Magnetic moments of Sm2Fe8Co13B6 (Fm-3m)

The starting structure is that of Zr2Co21B6 (Fm-3m), with Zr replaced by Sm, and the Co on one of its sites replaced by Fe.

VASP relaxed the atoms and the lattice in PBE, with PBE PAW potentials (B, Fe_pv, Co, Sm_3), a 520 eV cutoff, Gaussian smearing of 0.1 eV and 4×4×4 k-points along the computed cell's own vectors. The spins are collinear and spin–orbit coupling is left out, so no moment has an orbital part. An atom's moment is the part within a sphere round it, so the atoms' moments needn't add up to the cell's. In a test, such moments on V to Ni lay typically 0.2 to 0.4 μB from measured ordered moments.

Computing times, on virtual CPUs of a shared server
Method | k-points | Work | Runs | Total CPU time
PBE (VASP) | 4×4×4 | 1 cell of 29 atoms, relaxed | 2 | 86 min
A total includes any relaxation, mostly from another method's geometry, and further runs for band edges, spin states, other properties or references, whose cells and meshes can differ.

The 4f electrons of Sm are frozen in the core, as in Sm³⁺, so no computed moment includes theirs. By Hund's rules the free ion has 0.71 μB, from spin and orbit together, and a crystal's field can lower that. The PBE formation energy is against the pure elements, each relaxed by the same method, and has no fitted corrections. In a test on known compounds, such values lay typically 0.05 eV per atom from measured enthalpies, and over 0.18 in one case of ten. It doesn't show whether the crystal is stable against other compounds.

The crystal is cubic, Fm-3m (No. 225), with a = 10.775 Å. These and the sites are of the conventional cell, and the computed one has 29 atoms.

Element | Site | Position | Spin moment in PBE, without the 4f electrons of Sm (μB)
B | 24e | 0, 0, 0.2665 | −0.10
Fe | 32f | 0.1102, 0.1102, 0.3898 | 1.91
Co | 4a | 0, 0, 0 | 1.67
Co | 48h | 0, 0.1679, 0.1679 | 1.34
Sm | 8c | 1/4, 1/4, 1/4 | −0.19

Property | Method and value
Net spin moment of the 29-atom cell, without the 4f electrons of Sm | PBE gives 31.48 μB
Formation energy | PBE gives −0.124 eV/atom
Volume | PBE gives 10.79 Å³ per atom

In PBE the state given has parallel spins, and no gap or one of under 0.1 eV. Its spins started with sizes of 3 μB on Fe and 2.5 μB on Co. The crystal was relaxed from a start with parallel spins. No other order was tried, so the true one is left open. The relaxation kept the symmetry of the atoms and their starting spins. Any distortions of under 0.02 Å were then averaged out.